Relaxed structures: Ti2WRh

The outermost plane of Ti on both faces of a (110) film of Ti2WRh was replaced by Cr, Zr or Hf. The film has 16 atoms in its cell. They relaxed, at the in-plane lattice that an earlier step gave it.

A (110) film of Ti2WRh, about 9 Å thick, relaxed in PBEsol:
16
Lattice="6.2558 0 0 0 4.3714 0 0 0 19.5575" pbc="T T F"
Ti 1.57 2.186 6.534
Ti 4.686 2.186 6.534
W 0 0 6.554
Rh 3.128 0 6.664
Ti 1.568 0 8.679
Ti 4.688 0 8.679
W 0 2.186 8.681
Rh 3.128 2.186 8.7
W 0 0 10.877
Rh 3.128 0 10.858
Ti 1.568 2.186 10.879
Ti 4.688 2.186 10.879
Rh 3.128 2.186 12.894
Ti 1.57 0 13.024
Ti 4.686 0 13.024
W 0 2.186 13.004

A (110) film of Ti2WRh, about 9 Å thick, with Cr for the outermost Ti, spin-polarized, relaxed in PBEsol:
16
Lattice="6.2558 0 0 0 4.3714 0 0 0 19.4903" pbc="T T F"
W 0 0 6.524
Rh 3.128 0 6.685
Cr 1.415 2.186 6.677
Cr 4.841 2.186 6.677
Ti 1.593 0 8.615
Ti 4.663 0 8.615
W 0 2.186 8.635
Rh 3.128 2.186 8.689
Rh 3.128 0 10.801
W 0 0 10.855
Ti 1.593 2.186 10.875
Ti 4.663 2.186 10.875
Cr 1.415 0 12.813
Cr 4.841 0 12.813
Rh 3.128 2.186 12.805
W 0 2.186 12.966

A (110) film of Ti2WRh, about 9 Å thick, with Zr for the outermost Ti, relaxed in PBEsol:
16
Lattice="6.2558 0 0 0 4.3714 0 0 0 19.4903" pbc="T T F"
Zr 1.589 2.186 6.238
Zr 4.667 2.186 6.238
W 0 0 6.574
Rh 3.128 0 6.615
W 0 2.186 8.64
Ti 1.57 0 8.659
Ti 4.686 0 8.659
Rh 3.128 2.186 8.671
Rh 3.128 0 10.819
Ti 1.57 2.186 10.831
Ti 4.686 2.186 10.831
W 0 0 10.85
W 0 2.186 12.917
Rh 3.128 2.186 12.875
Zr 1.589 0 13.252
Zr 4.667 0 13.252

A (110) film of Ti2WRh, about 9 Å thick, with Hf for the outermost Ti, relaxed in PBEsol:
16
Lattice="6.2558 0 0 0 4.3714 0 0 0 19.4903" pbc="T T F"
Hf 1.595 2.186 6.276
Hf 4.661 2.186 6.276
W 0 0 6.573
Rh 3.128 0 6.585
W 0 2.186 8.648
Ti 1.569 0 8.65
Ti 4.687 0 8.65
Rh 3.128 2.186 8.666
W 0 0 10.842
Rh 3.128 0 10.824
Ti 1.569 2.186 10.84
Ti 4.687 2.186 10.84
W 0 2.186 12.917
Rh 3.128 2.186 12.906
Hf 1.595 0 13.215
Hf 4.661 0 13.215
